Relaxed structures: SnTe

One point defect at a time was put into SnTe: Te vacancy; Sn vacancy; F interstitial. The perfect cell has 32 atoms. Its lattice was held, and the atoms relaxed.

A neutral Te vacancy in SnTe (Fm-3m), 32-atom cell, relaxed in PBEsol (VASP):
31
Lattice="-6.2888 6.2888 -6.2888 -6.2888 -6.2888 -6.2888 -6.2888 -6.2888 6.2888" pbc="T T T"
Te -9.486 -3.172 -9.386
Te -12.552 0.016 -9.439
Sn -12.514 -0.058 -6.354
Te -9.438 -6.252 -6.255
Te -12.564 -3.153 -6.307
Te -9.432 0.016 -6.32
Sn -9.302 -3.175 -6.202
Sn -9.413 3.125 -6.121
Sn -15.524 -3.346 -5.762
Sn -15.524 -5.759 -3.349
Sn -13.115 -3.345 -3.348
Sn -9.401 0.089 -3.28
Sn -6.378 3.114 -3.279
Te -9.486 -9.383 -3.175
Te -12.564 -6.303 -3.157
Sn -9.302 -6.199 -3.178
Sn -6.46 -3.164 -3.167
Te -12.596 -0.027 -3.15
Te -9.406 -3.094 -3.097
Te -6.329 0.037 -3.146
Sn -12.514 -6.351 -0.061
Sn -12.521 -0.063 -0.066
Sn -6.227 -0.062 -0.065
Te -12.552 -9.436 0.013
Te -9.432 -6.317 0.013
Te -12.596 -3.147 -0.03
Te -6.329 -3.143 0.034
Te -9.428 -0.017 -0.02
Sn -9.401 -3.277 0.086
Sn -9.413 -6.118 3.122
Sn -6.378 -3.276 3.11

A neutral Te vacancy in SnTe (Fm-3m), 32-atom cell, relaxed in PBE (CP2K):
{"group": "R3m", "cell": {"a": 18.231, "c": 11.164}, "sites": [["Sn", "3a", 0, 0, 0.0149], ["Sn", "9b", 0.0005, 0.5003, 0.0139], ["Sn", "9b", 0.0632, 0.1265, 0.6625], ["Sn", "9b", 0.1793, 0.0897, 0.3263], ["Sn", "18c", 0.0102, 0.259, 0.0058], ["Te", "9b", 0.0844, 0.1688, 0.1616], ["Te", "9b", 0.1657, 0.0828, 0.8328], ["Te", "9b", 0.1689, 0.3378, 0.8309], ["Te", "18c", 0, 0.2493, 0.4969]]}

A neutral Sn vacancy in SnTe (Fm-3m), 32-atom cell, spin-polarized, relaxed in PBEsol (VASP):
{"group": "Im-3m", "cell": {"a": 12.578}, "sites": [["Sn", "6b", 0, 0, 0.5], ["Sn", "24h", 0, 0.2479, 0.2479], ["Te", "8c", 0.25, 0.25, 0.25], ["Te", "12d", 0, 0.25, 0.5], ["Te", "12e", 0, 0, 0.2499]]}

A neutral Sn vacancy in SnTe (Fm-3m), 32-atom cell, spin-polarized, relaxed in PBE (CP2K):
{"group": "Im-3m", "cell": {"a": 12.891}, "sites": [["Sn", "6b", 0, 0, 0.5], ["Sn", "24h", 0, 0.2479, 0.2479], ["Te", "8c", 0.25, 0.25, 0.25], ["Te", "12d", 0, 0.25, 0.5], ["Te", "12e", 0, 0, 0.2531]]}

A neutral F interstitial in SnTe (Fm-3m), 32-atom cell, relaxed in PBEsol (VASP):
{"group": "I-43m", "cell": {"a": 12.578}, "sites": [["F", "2a", 0, 0, 0], ["Sn", "8c", 0.1151, 0.1151, 0.8849], ["Sn", "24g", 0.1195, 0.3726, 0.6274], ["Te", "8c", 0.1359, 0.1359, 0.1359], ["Te", "24g", 0.1223, 0.1223, 0.6291]]}

A neutral F interstitial in SnTe (Fm-3m), 32-atom cell, relaxed in PBE (CP2K):
{"group": "I-43m", "cell": {"a": 12.891}, "sites": [["F", "2a", 0, 0, 0], ["Sn", "8c", 0.1145, 0.1145, 0.8855], ["Sn", "24g", 0.1195, 0.3733, 0.6267], ["Te", "8c", 0.1359, 0.1359, 0.1359], ["Te", "24g", 0.1225, 0.1225, 0.6283]]}
